Relaxed structures: Sn3Ge3Se2Te4

Hydrostatic pressure was applied to Sn3Ge3Se2Te4. The atoms and the lattice relaxed at each pressure.

Sn3Ge3Se2Te4 (Cm), relaxed in rVV10 (doubtful: the cell's symmetry or starting geometry may have kept it from a lower structure):
{"group": "Cm", "cell": {"a": 23.415, "b": 4.326, "c": 7.521, "beta": 108.25}, "sites": [["Ge", "2a", 0.0144, 0.5, 0.5153], ["Ge", "2a", 0.1757, 0, 0.5081], ["Ge", "2a", 0.3407, 0.5, 0.5244], ["Se", "2a", 0.0775, 0.5, 0.2659], ["Se", "2a", 0.2439, 0, 0.2693], ["Sn", "2a", 0.011, 0, 0.0371], ["Sn", "2a", 0.1763, 0.5, 0.0456], ["Sn", "2a", 0.3377, 0, 0.0264], ["Te", "2a", 0.0802, 0, 0.7431], ["Te", "2a", 0.2406, 0.5, 0.7371], ["Te", "2a", 0.4094, 0, 0.7439], ["Te", "2a", 0.4136, 0.5, 0.273]]}

Sn3Ge3Se2Te4 (Cm), at 1.5 GPa, relaxed in r2SCAN+rVV10:
{"group": "Cm", "cell": {"a": 21.81, "b": 4.203, "c": 7.508, "beta": 108.93}, "sites": [["Ge", "2a", 0.0045, 0.5, 0.5324], ["Ge", "2a", 0.1683, 0, 0.5185], ["Ge", "2a", 0.3358, 0.5, 0.5257], ["Se", "2a", 0.0846, 0.5, 0.2566], ["Se", "2a", 0.2507, 0, 0.2604], ["Sn", "2a", 0.0098, 0, 0.0431], ["Sn", "2a", 0.1729, 0.5, 0.0529], ["Sn", "2a", 0.3321, 0, 0.0355], ["Te", "2a", 0.0841, 0, 0.7366], ["Te", "2a", 0.2451, 0.5, 0.7265], ["Te", "2a", 0.4146, 0, 0.7347], ["Te", "2a", 0.4185, 0.5, 0.2661]]}

Sn3Ge3Se2Te4 (Cm), at 1.5 GPa, relaxed in rVV10:
{"group": "Cm", "cell": {"a": 22.293, "b": 4.292, "c": 7.667, "beta": 108.88}, "sites": [["Ge", "2a", 0.1644, 0, 0.4735], ["Ge", "2a", 0.3317, 0.5, 0.4826], ["Ge", "2a", 0.4949, 0, 0.4674], ["Se", "2a", 0.2492, 0.5, 0.739], ["Se", "2a", 0.4156, 0, 0.7425], ["Sn", "2a", 0.1677, 0.5, 0.9648], ["Sn", "2a", 0.3269, 0, 0.9456], ["Sn", "2a", 0.4904, 0.5, 0.9568], ["Te", "2a", 0.0818, 0, 0.7354], ["Te", "2a", 0.0854, 0.5, 0.2656], ["Te", "2a", 0.2551, 0, 0.2739], ["Te", "2a", 0.4158, 0.5, 0.2639]]}

Sn3Ge3Se2Te4 (Cm), at 3 GPa, relaxed in r2SCAN+rVV10:
{"group": "Cm", "cell": {"a": 21.656, "b": 4.174, "c": 7.384, "beta": 109.06}, "sites": [["Ge", "2a", 0.1648, 0, 0.4768], ["Ge", "2a", 0.3321, 0.5, 0.4862], ["Ge", "2a", 0.495, 0, 0.4708], ["Se", "2a", 0.2488, 0.5, 0.7355], ["Se", "2a", 0.4155, 0, 0.739], ["Sn", "2a", 0.1679, 0.5, 0.9683], ["Sn", "2a", 0.3271, 0, 0.9485], ["Sn", "2a", 0.4909, 0.5, 0.9598], ["Te", "2a", 0.0813, 0, 0.7313], ["Te", "2a", 0.0852, 0.5, 0.2628], ["Te", "2a", 0.2552, 0, 0.2712], ["Te", "2a", 0.4152, 0.5, 0.2608]]}

Sn3Ge3Se2Te4 (Cm), at 3 GPa, relaxed in rVV10:
{"group": "Cm", "cell": {"a": 22.124, "b": 4.259, "c": 7.532, "beta": 109.03}, "sites": [["Ge", "2a", 0.0055, 0.5, 0.5294], ["Ge", "2a", 0.1679, 0, 0.5127], ["Ge", "2a", 0.3349, 0.5, 0.5237], ["Se", "2a", 0.0842, 0.5, 0.2617], ["Se", "2a", 0.2514, 0, 0.2653], ["Sn", "2a", 0.0089, 0, 0.0398], ["Sn", "2a", 0.1731, 0.5, 0.0525], ["Sn", "2a", 0.3324, 0, 0.0313], ["Te", "2a", 0.0849, 0, 0.7392], ["Te", "2a", 0.2446, 0.5, 0.7288], ["Te", "2a", 0.4148, 0, 0.7369], ["Te", "2a", 0.4184, 0.5, 0.2677]]}

Sn3Ge3Se2Te4 (Cm), at 4.5 GPa, relaxed in r2SCAN+rVV10:
{"group": "Cm", "cell": {"a": 21.516, "b": 4.147, "c": 7.292, "beta": 109.19}, "sites": [["Ge", "2a", 0.1655, 0, 0.4793], ["Ge", "2a", 0.3325, 0.5, 0.4899], ["Ge", "2a", 0.4947, 0, 0.4731], ["Se", "2a", 0.2482, 0.5, 0.7317], ["Se", "2a", 0.4155, 0, 0.7357], ["Sn", "2a", 0.1678, 0.5, 0.9711], ["Sn", "2a", 0.3272, 0, 0.9498], ["Sn", "2a", 0.4914, 0.5, 0.9625], ["Te", "2a", 0.0811, 0, 0.729], ["Te", "2a", 0.085, 0.5, 0.261], ["Te", "2a", 0.2553, 0, 0.2695], ["Te", "2a", 0.4147, 0.5, 0.2583]]}

Sn3Ge3Se2Te4 (Cm), at 4.5 GPa, relaxed in rVV10:
{"group": "Cm", "cell": {"a": 21.958, "b": 4.23, "c": 7.43, "beta": 109.15}, "sites": [["Ge", "2a", 0.1656, 0, 0.4788], ["Ge", "2a", 0.3324, 0.5, 0.4913], ["Ge", "2a", 0.4941, 0, 0.4734], ["Se", "2a", 0.2481, 0.5, 0.731], ["Se", "2a", 0.4158, 0, 0.735], ["Sn", "2a", 0.1675, 0.5, 0.9717], ["Sn", "2a", 0.327, 0, 0.9491], ["Sn", "2a", 0.4917, 0.5, 0.9631], ["Te", "2a", 0.0813, 0, 0.7293], ["Te", "2a", 0.0851, 0.5, 0.2611], ["Te", "2a", 0.2556, 0, 0.2691], ["Te", "2a", 0.4146, 0.5, 0.2581]]}

Sn3Ge3Se2Te4 (Cm), at 6 GPa, relaxed in r2SCAN+rVV10:
{"group": "Cm", "cell": {"a": 21.38, "b": 4.121, "c": 7.22, "beta": 109.24}, "sites": [["Ge", "2a", 0.166, 0, 0.4811], ["Ge", "2a", 0.3327, 0.5, 0.4931], ["Ge", "2a", 0.4944, 0, 0.4754], ["Se", "2a", 0.2478, 0.5, 0.7287], ["Se", "2a", 0.4155, 0, 0.7328], ["Sn", "2a", 0.1678, 0.5, 0.9735], ["Sn", "2a", 0.3273, 0, 0.951], ["Sn", "2a", 0.4918, 0.5, 0.9646], ["Te", "2a", 0.081, 0, 0.7271], ["Te", "2a", 0.0849, 0.5, 0.2593], ["Te", "2a", 0.2555, 0, 0.2679], ["Te", "2a", 0.4143, 0.5, 0.2564]]}

Sn3Ge3Se2Te4 (Cm), at 6 GPa, relaxed in rVV10:
{"group": "Cm", "cell": {"a": 21.81, "b": 4.201, "c": 7.349, "beta": 109.25}, "sites": [["Ge", "2a", 0.1662, 0, 0.4811], ["Ge", "2a", 0.3328, 0.5, 0.4947], ["Ge", "2a", 0.494, 0, 0.4757], ["Se", "2a", 0.2476, 0.5, 0.7277], ["Se", "2a", 0.4157, 0, 0.7321], ["Sn", "2a", 0.1676, 0.5, 0.9743], ["Sn", "2a", 0.3271, 0, 0.9506], ["Sn", "2a", 0.4922, 0.5, 0.9656], ["Te", "2a", 0.0811, 0, 0.7269], ["Te", "2a", 0.0849, 0.5, 0.2593], ["Te", "2a", 0.2557, 0, 0.2673], ["Te", "2a", 0.4141, 0.5, 0.2557]]}
